Relaxed structures: BN

In BN, one N atom in 18 (site 1 of 2) was replaced by O or S. All runs used one cell of 36 atoms, in which the atoms and the lattice relaxed.

BN (P-6m2), relaxed in rev-vdW-DF2 (VASP):
{"group": "P-6m2", "cell": {"a": 2.511, "c": 6.48}, "sites": [["B", "1b", 0, 0, 0.5], ["B", "1e", "2/3", "1/3", 0], ["N", "1a", 0, 0, 0], ["N", "1d", "1/3", "2/3", 0.5]]}

O substituting for N (site 1 of 2) in BN (P-6m2), 1 in 18, spin-polarized, relaxed in rev-vdW-DF2 (VASP):
{"group": "R3m", "cell": {"a": 7.534, "c": 19.216}, "sites": [["B", "3a", 0, 0, 0.2775], ["B", "3a", 0, 0, 0.6112], ["B", "3a", 0, 0, 0.9445], ["B", "9b", 0.2186, 0.4371, 0.4446], ["B", "9b", 0.2209, 0.1104, 0.1111], ["B", "9b", 0.2218, 0.1109, 0.4444], ["B", "18c", 0.0001, 0.3334, 0.9444], ["N", "3a", 0, 0, 0.1111], ["N", "3a", 0, 0, 0.4444], ["N", "9b", 0.1111, 0.5555, 0.2782], ["N", "9b", 0.1111, 0.5555, 0.9444], ["N", "9b", 0.1111, 0.5556, 0.6107], ["N", "18c", 0.0002, 0.3327, 0.7778], ["O", "3a", 0, 0, 0.778]]}
